Relaxed structures: Pb2ZrTiO6

Shear strain was applied to Pb2ZrTiO6 between [100] and [001]. The strain is the decrease of the right angle between them, in hundredths of a radian. Indices refer to the conventional cell of the ordered crystal (Pmm2). On the tetragonal axes of the simpler crystal in which Ti and Zr aren't told apart, [001] is of the type <001> and [100] is of the type <100>. Only the atoms relaxed in the strained cells.

Pb2ZrTiO6 (Pmm2), +1.12% shear strain between [100] and [001], relaxed in PBE (VASP):
{"group": "Pm", "cell": {"a": 4.034, "b": 7.987, "c": 4.451, "beta": 90.64}, "sites": [["O", "1a", 0.4917, 0, 0.9825], ["O", "1a", 0.9972, 0, 0.5208], ["O", "1b", 0.4961, 0.5, 0.02], ["O", "1b", 0.9942, 0.5, 0.5073], ["O", "2c", 0.492, 0.2612, 0.5144], ["Pb", "2c", 0.0136, 0.2583, 0.8615], ["Ti", "1b", 0.5115, 0.5, 0.4145], ["Zr", "1a", 0.4981, 0, 0.4227]]}

Pb2ZrTiO6 (Pmm2), +2.25% shear strain between [100] and [001], relaxed in PBE (VASP):
{"group": "Pm", "cell": {"a": 4.035, "b": 7.987, "c": 4.451, "beta": 91.29}, "sites": [["O", "1a", 0.4873, 0, 0.9826], ["O", "1a", 0.996, 0, 0.5207], ["O", "1b", 0.4919, 0.5, 0.0192], ["O", "1b", 0.9915, 0.5, 0.5068], ["O", "2c", 0.4876, 0.2613, 0.5136], ["Pb", "2c", 0.023, 0.2583, 0.8627], ["Ti", "1b", 0.5149, 0.5, 0.4145], ["Zr", "1a", 0.4972, 0, 0.4233]]}

Pb2ZrTiO6 (Pmm2), +3.38% shear strain between [100] and [001], relaxed in PBE (VASP) (doubtful):
{"group": "Pm", "cell": {"a": 4.035, "b": 7.987, "c": 4.451, "beta": 91.94}, "sites": [["O", "1a", 0.4844, 0, 0.9827], ["O", "1a", 0.9951, 0, 0.5204], ["O", "1b", 0.4883, 0.5, 0.0185], ["O", "1b", 0.9894, 0.5, 0.5063], ["O", "2c", 0.4841, 0.2614, 0.5127], ["Pb", "2c", 0.0305, 0.2583, 0.8638], ["Ti", "1b", 0.5171, 0.5, 0.4146], ["Zr", "1a", 0.4965, 0, 0.4239]]}
